Relaxed structures: ZrSi4GeN8

One point defect at a time was put into ZrSi4GeN8: N vacancy (next to 2 Si); Ge-on-Si antisite. The perfect cell has 28 atoms. Its lattice was held, and the atoms relaxed.

ZrSi4GeN8 (I-4), relaxed in r2SCAN (VASP):
{"group": "I-4", "cell": {"a": 6.753, "c": 6.597}, "sites": [["Ge", "2a", 0, 0, 0], ["N", "8g", 0.0398, 0.2366, 0.8491], ["N", "8g", 0.0432, 0.2515, 0.4142], ["Si", "8g", 0.1069, 0.7528, 0.6261], ["Zr", "2c", 0, 0.5, 0.25]]}

A neutral N vacancy (next to 2 Si) in ZrSi4GeN8 (I-4), 28-atom cell, spin-polarized, relaxed in r2SCAN (VASP):
27
Lattice="-6.5969 0 0 0 -6.7533 0 0 0 6.7533" pbc="T T T"
Si -4.935 -4.117 0.026
Si -1.635 -6.018 0.067
N -3.439 -3.152 0.085
Si -6.583 -1.709 0.965
N -5.153 -5.094 1.424
N -1.368 -4.872 1.433
Zr -4.002 -0.022 1.392
Ge -2.47 -3.379 1.711
N -1.509 -1.751 1.933
N -5.173 -1.654 1.966
Si -6.546 -5.044 2.459
N -3.091 -6.458 3.217
N -3.455 -3.641 3.324
Si -4.935 -2.624 3.363
Si -1.693 -0.693 3.393
N -0.215 -6.478 3.482
N -6.318 -3.669 3.472
Si -3.323 -5.144 4.305
N -4.798 -1.583 4.776
N -1.965 -1.609 4.831
Zr -0.945 -3.368 5.086
Ge -5.817 -0.034 5.054
N -4.717 -5.277 5.408
N -1.944 -5.143 5.36
Si -3.389 -1.61 5.856
N -6.329 -3.086 6.7
N -0.17 -0.27 6.686

A neutral N vacancy (next to 2 Si) in ZrSi4GeN8 (I-4), 28-atom cell, spin-polarized, relaxed in PBE (Quantum ESPRESSO):
27
Lattice="-6.6811 0 0 0 -6.7884 0 0 0 6.7884" pbc="T T T"
Si -4.997 -4.14 0.029
Si -1.668 -6.054 0.067
N -3.493 -3.169 0.092
Si -6.666 -1.714 0.968
N -5.224 -5.138 1.432
N -1.379 -4.893 1.437
Zr -4.05 -0.019 1.407
Ge -2.502 -3.397 1.72
N -1.523 -1.758 1.939
N -5.242 -1.645 1.974
Si -6.632 -5.071 2.472
N -3.125 -6.493 3.228
N -3.513 -3.663 3.333
Si -4.999 -2.637 3.377
Si -1.713 -0.699 3.412
N -0.226 -6.511 3.506
N -6.397 -3.685 3.495
Si -3.363 -5.167 4.329
N -4.85 -1.59 4.8
N -1.992 -1.634 4.855
Zr -0.946 -3.386 5.114
Ge -5.889 -0.035 5.083
N -4.764 -5.311 5.442
N -1.968 -5.154 5.385
Si -3.431 -1.616 5.89
N -6.406 -3.103 6.731
N -0.187 -0.272 6.713

A neutral Ge-on-Si antisite in ZrSi4GeN8 (I-4), 28-atom cell, relaxed in r2SCAN (VASP):
28
Lattice="-6.5969 0 0 0 -6.7533 0 0 0 6.7533" pbc="T T T"
Si -1.636 -6.021 0.008
N -3.356 -3.067 0.053
N -3.04 -0.268 0.063
Si -0.021 -1.711 0.97
N -1.452 -4.947 1.427
N -5.196 -5.06 1.48
Ge -2.453 -3.367 1.698
Zr -4.195 -0.034 1.691
N -5.209 -1.768 1.966
N -1.465 -1.787 1.97
Si -0.01 -5.031 2.45
N -3.029 -6.46 3.289
N -3.433 -3.636 3.319
N -0.155 -6.504 3.443
Si -4.941 -2.68 3.387
Si -1.637 -0.707 3.366
N -6.35 -3.676 3.465
Si -3.296 -5.129 4.309
N -4.758 -1.591 4.799
N -1.905 -1.606 4.779
Zr -0.958 -3.363 5.056
Ge -5.793 -0.031 5.057
N -4.757 -5.243 5.259
N -1.913 -5.121 5.339
Si -3.289 -1.606 5.787
Ge -4.932 -4.086 6.732
N -6.433 -3.046 6.687
N -0.149 -0.246 6.697

A neutral Ge-on-Si antisite in ZrSi4GeN8 (I-4), 28-atom cell, relaxed in PBE (Quantum ESPRESSO):
28
Lattice="-6.6811 0 0 0 -6.7884 0 0 0 6.7884" pbc="T T T"
Si -1.659 -6.05 0
N -3.412 -3.079 0.068
N -3.077 -0.266 0.055
Si -0.021 -1.709 0.976
N -1.466 -4.977 1.435
N -5.267 -5.12 1.488
Ge -2.478 -3.383 1.708
Zr -4.223 -0.039 1.701
N -5.28 -1.752 1.978
N -1.479 -1.79 1.98
Si -0.011 -5.067 2.462
N -3.065 -6.496 3.314
N -3.492 -3.657 3.32
Si -5.006 -2.693 3.398
Si -1.66 -0.711 3.391
N -0.172 -6.536 3.476
N -6.43 -3.693 3.476
Si -3.338 -5.146 4.332
N -4.814 -1.604 4.824
N -1.934 -1.641 4.801
Zr -0.946 -3.38 5.082
Ge -5.863 -0.031 5.083
N -4.814 -5.266 5.284
N -1.941 -5.121 5.367
Si -3.332 -1.622 5.815
N -6.513 -3.063 6.728
N -0.166 -0.248 6.717
Ge -4.995 -4.11 6.777
